Trigonal Zr3MoC4 from first principles

The starting structure is that of WTi3C4 (R-3m), with W replaced by Mo and Ti replaced by Zr.

How was it computed?
r2SCAN: meta-GGA DFT (VASP), gave the structure
PBEsol: plane-wave DFT (VASP), relaxed for itself
PET-OMat-S: machine-learned potential, relaxed for itself
rev-vdW-DF2: plane-wave DFT (Quantum ESPRESSO), at the r2SCAN geometry

Computing times, on virtual CPUs of a shared Intel Xeon server
Method | k-points | One run
r2SCAN (VASP) | 13×13×13 | not given
PBEsol (VASP) | 13×13×13 | not given
rev-vdW-DF2 (Quantum ESPRESSO) | 13×13×13 | 4.7 min on 12 CPUs
TPSS (VASP) | 13×13×13 | not given
PET-OMat-S | n/a | under 1 s on 1 CPU
One run is the wall time to compute the 8-atom cell from scratch, at fixed geometry with those k-points, plus any analysis of its bands, orbitals and charges, which differs between methods.

The formation energy's elemental references include diamond-cubic C. The density of states is a broadened average over interpolated bands, and can be 20% or more from the value at the Fermi level itself. The k-mesh alone can make changes of about 3% in the density of states, so its trend here is hardly resolved.

Where are the atoms?
The crystal is trigonal (R-3m). Its primitive cell in extended XYZ format, in Å:
8
Lattice="-1.633 2.8285 0 1.633 2.8285 0 0 1.8857 -10.6466" pbc="T T T"
C 0 5.657 -3.946
C 0 3.771 -1.197
C 0 3.771 -9.449
C 0 1.886 -6.7
Zr 0 5.657 -8.074
Zr 0 3.771 -5.323
Zr 0 1.886 -2.573
Mo 0 0 0

What does the calculation predict?
Method | Formation energy (eV/atom) | Bulk modulus (GPa) | Density of states within 0.4 eV of E_F (states/eV per atom)
r2SCAN | −0.801 | n/a | 0.24
PBEsol | −0.703 | n/a | 0.27
PET-OMat-S | −0.690 | 240 | n/a
rev-vdW-DF2 | n/a | n/a | 0.28

What is known of its stability?
At 0 K, PET-OMat-S finds no imaginary vibration in a supercell of 32 atoms.